Trigonal Pb4Sn4S4Te3Se from first principles

Pb4Sn4S4Te3Se was modelled from PbSnSSe (R3m; itself made from PbS by substitution) by replacing 75% of the Se by Te in an ordered pattern.

How was it computed?
Structure relaxed by PBEsol in the program GPAW. Relaxed separately: the machine-learned potential PET-OMat-S.

Computing times, on virtual CPUs of a shared server
Method | k-points | One run
PBEsol (GPAW) | 4×4×4 | 3.9 min on 8 CPUs
HSE06 (VASP) | 2×2×2 | not given
PET-OMat-S | n/a | under 1 s on 1 CPU
One run is the wall time to compute the 16-atom cell from scratch, at fixed geometry with those k-points, plus any analysis of its bands, orbitals and charges, which differs between methods.

The formation energy's elemental references include the S8 molecule. A review of the runs doubts the band gap from HSE06 (VASP), as the step to a band edge, which was taken from another method's bands, may not hold here.

Where are the atoms?
The crystal is trigonal (R3m). Its primitive cell in POSCAR format:
Pb4Sn4S4Te3Se
1.0
4.2723 7.3999 0
4.2723 -7.3999 0
0 -4.9333 -6.9838
S Te Se Sn Pb
4 3 1 4 4
Direct
0.7452 0.2512 0.7429
0.7512 0.7488 0.7537
0.2488 0.2512 0.7429
0.2488 0.7548 0.7429
0.7542 0.2476 0.2608
0.7542 0.7458 0.2608
0.2524 0.7458 0.2608
0.2566 0.2434 0.2698
0.009 0.491 0.5269
0.0203 0.0021 0.5161
0.4979 0.4797 0.5161
0.4979 0.0021 0.5161
0.9904 0.0086 0.9721
0.9904 0.5096 0.9721
0.4912 0.0088 0.9737
0.4914 0.5096 0.9721

What does the calculation predict?
Formation energy (eV/atom): PBEsol gives −0.415, PET-OMat-S gives −0.420
Volume per atom (Å³): PBEsol gives 27.60, PET-OMat-S gives 29.63
Bulk modulus (GPa): PET-OMat-S gives 34

It has no band gap in PBEsol.

What is known of its stability?
The polar vibrations of monochalcogenides of Ge, Sn or Pb are sensitive to the pseudopotential, the basis and, with a narrow gap or none, the k-mesh. Under one functional, two programs can differ on them by tens of cm⁻¹, and even on whether the cell is stable, so a difference between methods needn't come from the functional. At 0 K, local-orbital PBE in the program SIESTA finds no imaginary vibration at the zone centre. Its PBEsol energy of mixing from PbSnSSe and PbSnSTe in the R3m structure is +7 meV/atom.